Hexagonal CaCu2Ga3 from first principles

This crystal was built from CaCu2Zn3 (P6/mmm) by replacing Zn by Ga.

Structure relaxed by r2SCAN in our DFT code. Relaxed separately: PBEsol (our DFT code).

Computing times, on virtual CPUs of a shared AMD EPYC server
Method | k-points | One run
r2SCAN (our DFT code) | 9×9×10 | 42 s on 1 CPU
PBEsol (our DFT code) | 9×9×10 | 25 s on 1 CPU
r2SCAN+SOC (our DFT code) | 9×9×10 | 2.2 min on 6 CPUs
HSE06 (our DFT code) | 7×7×8 | 38 s on 6 CPUs
HISS (our DFT code) | 7×7×8 | 44 s on 6 CPUs
One run is the wall time to compute the 6-atom cell from scratch, at fixed geometry with those k-points, plus any analysis of its bands, orbitals and charges, which differs between methods.

The plasma energy is the unscreened one, from the bands' slopes on the Fermi surface, which was sampled on a fine grid of its own, and not on the k-mesh. It is not the plasmon's energy, which is shifted by transitions between bands. Among metals that have been measured, Drude fits to optical data mostly come within 10% of such values for simple and noble metals. They are up to about 40% lower for transition metals and their compounds, and lower still for strongly correlated ones. The mean over directions is a root mean square. The resistivity is only the part that phonons cause in a perfect, ordered crystal, by the Boltzmann equation with harmonic phonons and no thermal expansion. In tests, half of 74 compounds measured 1.1 to 2 times r2SCAN's value, or 1.2 to 2.1 times PBEsol's, in part from their defects. A quarter measured more, carbides often several times as much, and a few about a third less than was computed. The mean over directions is the inverse of the mean conductivity, and is near a polycrystal's value.

Method | Formation energy (eV/atom) | Volume per atom (Å³) | Resistivity from phonons at 300 K (mean over directions), in μΩ cm | Drude plasma energy (mean over directions), in eV
r2SCAN | −0.347 | 16.55 | 10.70 | 6.19
PBEsol | −0.340 | 16.32 | 10.72 | 6.17

It has no band gap in r2SCAN. It has none in HSE06 or HISS either. Local-orbital vdW-DF2 in the program SIESTA disagrees on the volume per atom, giving 19.28 Å³.

At 0 K, r2SCAN finds no imaginary vibration in a supercell of 72 atoms.

The crystal is hexagonal (P6/mmm). Its primitive cell in extended XYZ format, in Å:
6
Lattice="5.3251 0 0 -2.6626 4.6117 0 0 0 4.0431" pbc="T T T"
Ca 0 0 0
Cu 0 3.074 0
Cu 2.663 1.537 0
Ga 2.663 0 2.022
Ga 1.331 2.306 2.022
Ga -1.331 2.306 2.022